Relaxed structures from a DFT study of Nb on Si's site in Si3N4 (P63/m)

They can include metastable forms, forms that only their symmetry keeps from distorting, and reference structures, such as a clean host or a free molecule. Many lattices were held, and may come from another functional.

A supercell with the defect (48 N, 1 Nb and 35 Si atoms, charge +1), relaxed in r2SCAN:
84
Lattice="3.8027 -6.5864 5.8111 -7.6053 0 5.8111 -3.8027 -6.5864 -5.8111" pbc="T T T"
N -2.78 -8.772 -2.175
N -2.43 -4.607 -2.172
N -6.246 -6.419 -2.137
Si -4.02 -3.922 -2.081
N -1.128 -11.042 -0.922
Si -3.589 -9.283 -0.732
N -5.157 -8.554 -0.709
N -9.013 -6.802 -0.733
N -1.446 -6.773 -0.731
Si -6.226 -5.446 -0.7
Si -1.591 -5.045 -0.715
N -4.821 -4.432 -0.66
N -1.378 -1.961 -0.734
Nb -0.338 -10.498 0.729
N -2.703 -8.856 0.73
N -7.601 -8.781 0.724
N 0.035 -8.622 0.728
Si -6.011 -8.108 0.733
Si -8.983 -7.743 0.725
Si -1.41 -7.673 0.73
N -6.207 -6.389 0.745
N -2.419 -4.597 0.738
N -3.797 -2.192 0.728
Si -2.202 -1.522 0.728
Si -4.007 -3.909 0.763
Si -2.521 -12.076 2.232
Si -5.429 -11.668 2.162
N -3.844 -10.99 2.176
Si -3.593 -9.282 2.189
N -5.162 -8.551 2.178
N -9.015 -6.8 2.187
N -1.449 -6.775 2.192
Si -6.217 -5.435 2.186
Si 1.376 -5.416 2.162
Si -9.163 -5.084 2.214
Si -1.592 -5.047 2.191
N -7.595 -4.389 2.19
N -4.823 -4.414 2.191
N -0.001 -4.382 2.184
Si -7.386 -2.675 2.181
Si 0.213 -2.667 2.177
N -1.37 -1.96 2.186
N -1.129 -11.052 2.377
Si -7.818 -10.489 3.539
N -6.246 -11.213 3.622
N -7.601 -8.782 3.642
N -2.782 -8.775 3.631
N -0.014 -8.803 3.625
Si -6.004 -8.098 3.631
Si 1.582 -8.129 3.617
Si -8.993 -7.744 3.638
Si -1.39 -7.746 3.632
N -6.202 -6.38 3.636
N 1.351 -6.416 3.586
N -2.435 -4.608 3.635
Si -4.017 -3.91 3.627
N -6.586 -2.17 3.63
N -3.8 -2.205 3.629
Si -2.209 -1.544 3.648
Si -5.178 -1.165 3.627
Si -5.365 -11.676 5.047
Si 1.286 -5.488 5.032
N -3.795 -10.979 5.073
Si -3.585 -9.265 5.085
N -5.166 -8.552 5.082
N -1.407 -6.799 5.083
Si -6.223 -5.408 5.069
Si -1.623 -5.078 5.082
N -7.608 -4.378 5.083
N -4.831 -4.391 5.061
N -0.036 -4.404 5.085
Si -7.394 -2.661 5.082
N -6.173 -11.247 6.536
N -2.782 -8.767 6.537
Si -5.946 -8.032 6.53
Si -1.382 -7.75 6.535
N 1.427 -6.365 6.537
N -6.156 -6.334 6.52
N -2.454 -4.631 6.527
Si -4.023 -3.905 6.5
N -6.589 -2.164 6.536
N -4.831 -4.399 7.936
N -5.17 -8.557 7.981
N -1.402 -6.798 7.985

A supercell with the defect (120 N, 1 Nb and 89 Si atoms, charge +1), relaxed in r2SCAN:
210
Lattice="0 -13.1728 0 -11.408 -6.5864 0 0 0 -14.5277" pbc="T T T"
N -9.973 -17.83 -13.801
N -3.798 -15.358 -13.802
N -6.586 -15.349 -13.802
N -11.369 -15.196 -13.802
Si -9.745 -14.603 -13.802
Si -5.185 -14.33 -13.802
N -9.945 -12.903 -13.801
N -2.376 -12.947 -13.801
N -6.26 -11.216 -13.801
Si -7.828 -10.483 -13.801
Nb -0.334 -10.487 -13.802
N -2.701 -8.852 -13.801
N -7.597 -8.772 -13.802
N -10.391 -8.745 -13.802
Si -6.008 -8.097 -13.802
Si -8.98 -7.738 -13.802
Si -1.41 -7.665 -13.801
N -6.197 -6.375 -13.801
N -2.422 -4.597 -13.801
Si -4.01 -3.904 -13.801
Si -2.204 -1.519 -13.802
N -8.972 -15.129 -12.35
N -3.844 -10.985 -12.35
N -5.157 -8.541 -12.357
N -4.814 -4.412 -12.352
Si -9.161 -18.257 -12.31
Si -7.387 -15.842 -12.344
N -5.21 -13.382 -12.348
Si -2.519 -12.071 -12.296
Si -10.02 -11.985 -12.338
Si -5.434 -11.663 -12.347
N -8.628 -10.964 -12.339
Si -3.592 -9.277 -12.339
Si -11.195 -9.246 -12.345
N -9.009 -6.798 -12.34
N -1.448 -6.77 -12.337
Si -6.211 -5.43 -12.348
Si -1.595 -5.039 -12.341
N -7.594 -4.385 -12.339
N -0.002 -4.376 -12.346
N -1.375 -1.959 -12.344
N -1.125 -11.042 -12.154
N -10.035 -17.792 -10.883
N -6.588 -15.347 -10.893
Si -9.815 -14.683 -10.895
Si -5.184 -14.332 -10.89
N -10.002 -12.961 -10.902
N -2.448 -13.007 -10.859
N -6.243 -11.21 -10.89
Si -7.817 -10.488 -10.885
N -10.388 -8.758 -10.891
N -7.593 -8.776 -10.894
N -2.782 -8.775 -10.894
N -0.004 -8.786 -10.906
Si -6.003 -8.1 -10.895
Si -8.981 -7.747 -10.885
Si -1.392 -7.739 -10.89
N -6.19 -6.379 -10.898
N -2.427 -4.605 -10.888
Si -4.018 -3.921 -10.89
N -3.813 -2.21 -10.897
Si -2.222 -1.549 -10.881
Si -0.21 -10.499 -10.797
Si -9.19 -18.246 -9.427
Si -7.397 -15.849 -9.441
N -8.984 -15.145 -9.447
N -5.217 -13.383 -9.441
Si -10.026 -12.018 -9.439
Si -2.435 -12.033 -9.419
Si -5.4 -11.66 -9.44
N -8.628 -10.994 -9.44
N -3.806 -10.983 -9.445
N -1.024 -11.018 -9.387
Si -11.196 -9.265 -9.438
Si -3.594 -9.267 -9.437
N -5.173 -8.557 -9.444
N -9.011 -6.795 -9.438
N -1.412 -6.796 -9.442
Si -6.223 -5.435 -9.44
Si -1.591 -5.067 -9.438
N -7.604 -4.393 -9.444
N -4.822 -4.42 -9.44
N 0 -4.395 -9.443
N -1.375 -1.982 -9.437
N -10.027 -17.79 -7.982
N -6.59 -15.352 -7.99
Si -9.815 -14.695 -7.989
Si -5.186 -14.334 -7.988
N -9.998 -12.972 -7.991
N -2.404 -12.983 -7.98
N -6.232 -11.207 -7.989
Si -7.816 -10.502 -7.987
Si -0.204 -10.506 -7.962
N -10.389 -8.765 -7.989
N -7.604 -8.787 -7.99
N -2.783 -8.768 -7.989
N 0.001 -8.789 -7.991
Si -6.013 -8.11 -7.99
Si -8.985 -7.749 -7.986
Si -1.382 -7.747 -7.988
N -6.197 -6.387 -7.991
N -2.428 -4.623 -7.988
Si -4.013 -3.92 -7.988
N -3.807 -2.204 -7.991
Si -2.215 -1.533 -7.985
Si -9.186 -18.247 -6.538
Si -7.395 -15.852 -6.538
N -8.98 -15.148 -6.538
N -5.215 -13.384 -6.538
Si -10.026 -12.022 -6.538
Si -2.428 -12.028 -6.538
Si -5.396 -11.66 -6.538
N -8.624 -11.003 -6.538
N -3.803 -10.983 -6.538
N -1.023 -11.01 -6.538
Si -11.197 -9.268 -6.538
Si -3.594 -9.266 -6.538
N -5.176 -8.56 -6.538
N -9.011 -6.797 -6.538
N -1.408 -6.798 -6.538
Si -6.221 -5.438 -6.538
Si -1.591 -5.073 -6.538
N -7.599 -4.396 -6.538
N -4.82 -4.42 -6.538
N 0.001 -4.397 -6.538
N -1.376 -1.983 -6.538
N -10.027 -17.79 -5.093
N -6.59 -15.352 -5.085
Si -9.815 -14.695 -5.086
Si -5.186 -14.334 -5.087
N -9.998 -12.972 -5.084
N -2.404 -12.983 -5.096
N -6.232 -11.207 -5.086
Si -7.816 -10.502 -5.088
Si -0.204 -10.506 -5.113
N -10.389 -8.765 -5.087
N -7.604 -8.787 -5.085
N -2.783 -8.768 -5.086
N 0.001 -8.789 -5.084
Si -6.013 -8.11 -5.086
Si -8.985 -7.749 -5.089
Si -1.382 -7.747 -5.087
N -6.197 -6.387 -5.085
N -2.428 -4.623 -5.087
Si -4.013 -3.92 -5.087
N -3.807 -2.204 -5.084
Si -2.215 -1.533 -5.09
Si -2.435 -12.033 -3.656
N -1.024 -11.019 -3.688
Si -9.19 -18.246 -3.649
Si -7.397 -15.849 -3.635
N -8.984 -15.145 -3.628
N -5.217 -13.383 -3.635
Si -10.026 -12.018 -3.636
Si -5.4 -11.66 -3.635
N -8.628 -10.994 -3.635
N -3.806 -10.983 -3.63
Si -11.196 -9.265 -3.637
Si -3.594 -9.267 -3.639
N -5.173 -8.557 -3.631
N -9.011 -6.795 -3.638
N -1.412 -6.796 -3.633
Si -6.223 -5.435 -3.636
Si -1.591 -5.067 -3.637
N -7.604 -4.393 -3.632
N -4.822 -4.42 -3.635
N 0 -4.395 -3.632
N -1.375 -1.982 -3.638
Si -0.21 -10.499 -2.278
N -10.035 -17.792 -2.192
N -6.588 -15.347 -2.182
Si -9.815 -14.683 -2.18
Si -5.184 -14.332 -2.186
N -10.003 -12.961 -2.174
N -2.448 -13.007 -2.216
N -6.243 -11.21 -2.185
Si -7.817 -10.488 -2.19
N -10.388 -8.758 -2.184
N -7.593 -8.776 -2.181
N -2.782 -8.775 -2.181
N -0.004 -8.786 -2.17
Si -6.003 -8.1 -2.18
Si -8.981 -7.747 -2.19
Si -1.392 -7.739 -2.185
N -6.191 -6.379 -2.177
N -2.427 -4.604 -2.187
Si -4.018 -3.921 -2.185
N -3.813 -2.21 -2.178
Si -2.222 -1.549 -2.194
N -1.125 -11.042 -0.921
Si -9.161 -18.257 -0.765
Si -2.519 -12.071 -0.78
Si -7.387 -15.842 -0.731
N -8.972 -15.129 -0.725
N -5.21 -13.382 -0.727
Si -10.02 -11.985 -0.737
Si -5.434 -11.663 -0.728
N -8.628 -10.964 -0.736
N -3.844 -10.985 -0.724
Si -3.592 -9.277 -0.737
Si -11.195 -9.246 -0.73
N -5.157 -8.541 -0.718
N -9.009 -6.798 -0.735
N -1.448 -6.77 -0.738
Si -6.211 -5.43 -0.728
Si -1.595 -5.039 -0.734
N -7.594 -4.385 -0.736
N -4.814 -4.412 -0.724
N -0.002 -4.376 -0.729
N -1.375 -1.958 -0.731

A supercell with the defect (48 N, 1 Nb and 35 Si atoms, charge +1), relaxed in HSE06:
84
Lattice="3.7991 -6.5802 5.8041 -7.5982 0 5.8041 -3.7991 -6.5802 -5.8041" pbc="T T T"
N -2.775 -8.765 -2.173
N -2.43 -4.604 -2.17
N -6.239 -6.416 -2.136
Si -4.018 -3.92 -2.08
N -1.124 -11.032 -0.912
Si -3.582 -9.276 -0.731
N -5.15 -8.549 -0.709
N -9.004 -6.795 -0.732
N -1.442 -6.767 -0.731
Si -6.222 -5.445 -0.7
Si -1.59 -5.04 -0.715
N -4.819 -4.43 -0.661
N -1.376 -1.963 -0.734
Nb -0.336 -10.488 0.728
N -7.593 -8.775 0.722
N -2.698 -8.849 0.728
N 0.035 -8.622 0.726
Si -6.004 -8.104 0.731
Si -8.972 -7.736 0.724
Si -1.406 -7.667 0.728
N -6.202 -6.387 0.743
N -2.418 -4.595 0.737
N -3.793 -2.192 0.726
Si -2.2 -1.525 0.727
Si -4.006 -3.907 0.761
Si -2.519 -12.068 2.228
Si -5.423 -11.657 2.16
N -3.839 -10.98 2.173
Si -3.586 -9.275 2.185
N -5.155 -8.545 2.174
N -9.006 -6.794 2.183
N -1.445 -6.77 2.188
Si -6.213 -5.434 2.183
Si 1.374 -5.415 2.16
Si -9.156 -5.079 2.21
Si -1.591 -5.042 2.187
N -7.588 -4.387 2.186
N -4.82 -4.412 2.187
N -0.001 -4.38 2.181
Si -7.376 -2.674 2.177
Si 0.215 -2.667 2.174
N -1.367 -1.961 2.182
N -1.125 -11.042 2.365
Si -7.813 -10.481 3.535
N -6.241 -11.203 3.618
N -7.593 -8.776 3.636
N -2.777 -8.768 3.626
N -0.013 -8.796 3.62
Si -5.997 -8.095 3.626
Si 1.582 -8.125 3.612
Si -8.982 -7.737 3.632
Si -1.386 -7.739 3.627
N -6.197 -6.378 3.631
N 1.351 -6.413 3.582
N -2.434 -4.605 3.63
Si -4.015 -3.908 3.622
N -6.578 -2.169 3.625
N -3.796 -2.204 3.624
Si -2.206 -1.547 3.643
Si -5.17 -1.164 3.622
Si -5.361 -11.665 5.041
Si 1.284 -5.486 5.027
N -3.791 -10.97 5.068
Si -3.579 -9.258 5.078
N -5.16 -8.546 5.075
N -1.403 -6.792 5.076
Si -6.219 -5.406 5.062
Si -1.621 -5.072 5.075
N -7.601 -4.376 5.076
N -4.828 -4.39 5.055
N -0.035 -4.401 5.078
Si -7.385 -2.662 5.075
N -6.174 -11.236 6.528
N -2.777 -8.759 6.528
Si -5.94 -8.029 6.522
Si -1.378 -7.742 6.527
N 1.424 -6.364 6.528
N -6.151 -6.332 6.512
N -2.452 -4.627 6.519
Si -4.021 -3.903 6.492
N -6.581 -2.163 6.528
N -4.828 -4.398 7.927
N -5.164 -8.551 7.97
N -1.398 -6.791 7.975

A supercell with the defect (48 N, 1 Nb and 35 Si atoms, charge +1), relaxed in PBEsol:
84
Lattice="3.8129 -6.6042 5.8211 -7.6259 0 5.8211 -3.8129 -6.6042 -5.8211" pbc="T T T"
N -2.773 -8.797 -2.18
N -2.446 -4.613 -2.176
N -6.267 -6.451 -2.14
Si -4.044 -3.932 -2.085
N -1.141 -11.075 -0.921
Si -3.582 -9.313 -0.734
N -5.159 -8.586 -0.71
N -9.036 -6.809 -0.734
N -1.446 -6.783 -0.733
Si -6.253 -5.472 -0.702
Si -1.6 -5.049 -0.717
N -4.848 -4.448 -0.661
N -1.373 -1.978 -0.736
Nb -0.363 -10.523 0.731
N -2.688 -8.891 0.731
N -7.62 -8.805 0.724
N 0.04 -8.654 0.728
Si -6.021 -8.143 0.733
Si -8.998 -7.755 0.726
Si -1.401 -7.69 0.73
N -6.23 -6.419 0.746
N -2.433 -4.603 0.739
N -3.805 -2.2 0.729
Si -2.202 -1.542 0.729
Si -4.031 -3.919 0.764
Si -2.537 -12.123 2.234
Si -5.448 -11.689 2.166
N -3.854 -11.02 2.179
Si -3.587 -9.311 2.192
N -5.164 -8.582 2.18
N -9.038 -6.807 2.189
N -1.448 -6.786 2.194
Si -6.245 -5.461 2.189
Si 1.374 -5.443 2.167
Si -9.199 -5.085 2.215
Si -1.6 -5.051 2.193
N -7.618 -4.403 2.191
N -4.849 -4.429 2.194
N 0 -4.397 2.188
Si -7.392 -2.686 2.184
Si 0.228 -2.679 2.18
N -1.364 -1.977 2.19
N -1.143 -11.086 2.378
Si -7.852 -10.514 3.546
N -6.272 -11.235 3.627
N -7.62 -8.805 3.646
N -2.776 -8.799 3.637
N -0.013 -8.828 3.63
Si 1.592 -8.167 3.623
Si -6.014 -8.133 3.636
Si -9.008 -7.755 3.643
Si -1.383 -7.759 3.637
N -6.224 -6.41 3.641
N 1.352 -6.448 3.591
N -2.448 -4.613 3.64
Si -4.04 -3.92 3.632
N -6.59 -2.175 3.635
N -3.808 -2.212 3.636
Si -5.182 -1.159 3.634
Si -2.208 -1.564 3.655
Si 1.282 -5.517 5.041
Si -5.389 -11.694 5.058
N -3.808 -11.01 5.082
Si -3.581 -9.294 5.093
N -5.172 -8.586 5.089
N -1.402 -6.808 5.091
Si -6.248 -5.434 5.077
Si -1.631 -5.081 5.09
N -7.628 -4.392 5.091
N -4.856 -4.407 5.069
N -0.035 -4.418 5.094
Si -7.4 -2.673 5.09
N -6.213 -11.266 6.547
N -2.777 -8.789 6.547
Si -5.957 -8.068 6.541
Si -1.375 -7.763 6.546
N -6.174 -6.364 6.531
N 1.43 -6.397 6.547
N -2.467 -4.636 6.537
Si -4.046 -3.915 6.51
N -6.594 -2.17 6.547
N -4.856 -4.413 7.949
N -5.175 -8.592 7.994
N -1.397 -6.806 7.998
